Magnetic moments of CrRe11B4 (Amm2)

The starting structure is that of VRe11B4 (Amm2), with V replaced by Cr.

Method
VASP relaxed the atoms and the lattice in PBE, with PBE PAW potentials (B, Cr_pv, Re), a 520 eV cutoff, Gaussian smearing of 0.1 eV and 2×10×10 k-points along the computed cell's own vectors. The spins are collinear and spin–orbit coupling is left out, so no moment has an orbital part. An atom's moment is the part within a sphere round it, so the atoms' moments needn't add up to the cell's.

Computing times, on virtual CPUs of a shared server
Method | k-points | Work | Runs | Total CPU time
PBE (VASP) | 2×10×10 | 1 cell of 16 atoms, relaxed | 4 | 2.6 h
A total includes any relaxation, mostly from another method's geometry, and further runs for band edges, spin states, other properties or references, whose cells and meshes can differ.

The PBE formation energy is against the pure elements, each relaxed by the same method, and has no fitted corrections. In a test on known compounds, such values lay typically 0.05 eV per atom from measured enthalpies, and over 0.18 in one case of ten. It doesn't show whether the crystal is stable against other compounds.

Results
Property | Method and value
Net spin moment of the 16-atom cell | PBE gives 0.00 μB
Formation energy | PBE gives −0.200 eV/atom
Volume | PBE gives 12.34 Å³ per atom

In PBE the state given has no atom with a moment of 0.1 μB or more, and no gap or one of under 0.1 eV. Its spins started with sizes of 3 μB on Cr. The crystal was relaxed from a start with parallel spins. No antiparallel start was tried, and one might keep its moments. The relaxation kept the symmetry of the atoms and their starting spins. Any distortions of under 0.02 Å were then averaged out.

Structure
The crystal is orthorhombic, Amm2 (No. 38), with a = 14.537 Å, b = 2.904 Å, c = 9.358 Å. These and the sites are of the conventional cell, and the computed one has 16 atoms.

Element | Site | Position | Spin moment in PBE (μB)
B | 2a | 0, 0, 0.7583 | 0.00
B | 2b | 1/2, 0, 0.7412 | 0.00
B | 4c | 0.2454, 0, 0.2555 | 0.00
Cr | 2a | 0, 0, 0.4296 | 0.00
Re | 4c | 0.0905, 0, 0.1349 | 0.00
Re | 4c | 0.4067, 0, 0.1298 | 0.00
Re | 4c | 0.1497, 0, 0.8677 | 0.00
Re | 4c | 0.3398, 0, 0.8639 | 0.00
Re | 2b | 1/2, 0, 0.4201 | 0.00
Re | 4c | 0.2481, 0, 0.5737 | 0.00